Relaxed structures: Ti2GeSi3

Biaxial strain was applied to Ti2GeSi3 in the (001) plane. Positive strain is tensile. Indices refer to the conventional cell of the ordered crystal (C2). The atoms and the rest of the lattice relaxed, so that the only stress is the imposed one.

Ti2GeSi3 (C2), -1.5% biaxial strain in the (001) plane, relaxed in PBEsol (GPAW):
{"group": "C2", "cell": {"a": 4.748, "b": 8.154, "c": 4.918, "beta": 118.85}, "sites": [["Ge", "2b", 0, 0.5845, 0.5], ["Si", "2a", 0, 0.1663, 0], ["Si", "2a", 0, 0.8377, 0], ["Si", "2b", 0, 0.9127, 0.5], ["Ti", "2a", 0, 0.4992, 0], ["Ti", "2b", 0, 0.2496, 0.5]]}

Ti2GeSi3 (C2), -3% biaxial strain in the (001) plane, relaxed in PBEsol (GPAW):
{"group": "C2", "cell": {"a": 4.676, "b": 8.03, "c": 4.918, "beta": 118.37}, "sites": [["Ge", "2b", 0, 0.5847, 0.5], ["Si", "2a", 0, 0.1659, 0], ["Si", "2a", 0, 0.838, 0], ["Si", "2b", 0, 0.9125, 0.5], ["Ti", "2a", 0, 0.4995, 0], ["Ti", "2b", 0, 0.2495, 0.5]]}

Ti2GeSi3 (C2), -4.5% biaxial strain in the (001) plane, relaxed in PBEsol (GPAW):
{"group": "C2", "cell": {"a": 4.604, "b": 7.905, "c": 4.919, "beta": 117.89}, "sites": [["Ge", "2b", 0, 0.5848, 0.5], ["Si", "2a", 0, 0.1656, 0], ["Si", "2a", 0, 0.8382, 0], ["Si", "2b", 0, 0.9124, 0.5], ["Ti", "2a", 0, 0.4997, 0], ["Ti", "2b", 0, 0.2494, 0.5]]}

Ti2GeSi3 (C2), -4.5% biaxial strain in the (001) plane, other dimensions held, relaxed in PBEsol (GPAW):
{"group": "C2", "cell": {"a": 4.604, "b": 7.905, "c": 4.865, "beta": 118.19}, "sites": [["Ge", "2b", 0, 0.5845, 0.5], ["Si", "2a", 0, 0.166, 0], ["Si", "2a", 0, 0.8378, 0], ["Si", "2b", 0, 0.9127, 0.5], ["Ti", "2a", 0, 0.4995, 0], ["Ti", "2b", 0, 0.2495, 0.5]]}
